Relaxed structures: NbN

In NbN, every Nb atom was replaced by Zr, Hf or Ta. Each began in the structure of NbN, and the atoms and the lattice relaxed within its symmetry.

HfN (P63/mmc), held on the lattice of NbN, relaxed in PBEsol (our DFT code):
{"group": "P6_3/mmc", "cell": {"a": 2.958, "c": 5.509}, "sites": [["Hf", "2c", "1/3", "2/3", 0.25], ["N", "2a", 0, 0, 0]]}

HfN (P63/mmc), held on the lattice of NbN, relaxed in PBE (VASP):
{"group": "P6_3/mmc", "cell": {"a": 3.0, "c": 5.612}, "sites": [["Hf", "2c", "1/3", "2/3", 0.25], ["N", "2a", 0, 0, 0]]}
